Relaxed structures: AuSn4

Shear strain was applied to AuSn4 between [100] and [010]. The strain is the decrease of the right angle between them, in hundredths of a radian. Only the atoms relaxed in the strained cells.

AuSn4 (Ccce), +2.25% shear strain between [100] and [010], relaxed in r2SCAN (VASP):
{"group": "P2/c", "cell": {"a": 6.774, "b": 6.535, "c": 6.493, "beta": 117.34}, "sites": [["Au", "2e", 0, 0.2512, 0.25], ["Sn", "4g", 0.2614, 0.0835, 0.7114], ["Sn", "4g", 0.2643, 0.4165, 0.0459]]}

AuSn4 (Ccce), +2.25% shear strain between [100] and [010], relaxed in PBEsol (VASP):
{"group": "P2/c", "cell": {"a": 6.657, "b": 6.52, "c": 6.488, "beta": 117.87}, "sites": [["Au", "2e", 0, 0.2515, 0.25], ["Sn", "4g", 0.2591, 0.083, 0.7137], ["Sn", "4g", 0.2629, 0.4177, 0.0412]]}

AuSn4 (Ccce), +4.5% shear strain between [100] and [010], relaxed in r2SCAN (VASP):
{"group": "P2/c", "cell": {"a": 6.71, "b": 6.535, "c": 6.494, "beta": 116.33}, "sites": [["Au", "2e", 0, 0.2521, 0.25], ["Sn", "4g", 0.2602, 0.0833, 0.709], ["Sn", "4g", 0.2655, 0.4171, 0.043]]}

AuSn4 (Ccce), +4.5% shear strain between [100] and [010], relaxed in PBEsol (VASP):
{"group": "P2/c", "cell": {"a": 6.594, "b": 6.52, "c": 6.49, "beta": 116.87}, "sites": [["Au", "2e", 0, 0.2524, 0.25], ["Sn", "4g", 0.2573, 0.0837, 0.7102], ["Sn", "4g", 0.2643, 0.4184, 0.0386]]}

AuSn4 (Ccce), +6.75% shear strain between [100] and [010], relaxed in r2SCAN (VASP):
{"group": "P2/c", "cell": {"a": 6.647, "b": 6.535, "c": 6.496, "beta": 115.32}, "sites": [["Au", "2e", 0, 0.2522, 0.25], ["Sn", "4g", 0.2589, 0.0839, 0.7065], ["Sn", "4g", 0.2663, 0.418, 0.0399]]}

AuSn4 (Ccce), +6.75% shear strain between [100] and [010], relaxed in PBEsol (VASP):
{"group": "P2/c", "cell": {"a": 6.53, "b": 6.52, "c": 6.492, "beta": 115.86}, "sites": [["Au", "2e", 0, 0.2528, 0.25], ["Sn", "4g", 0.2554, 0.0847, 0.7068], ["Sn", "4g", 0.2655, 0.4191, 0.036]]}
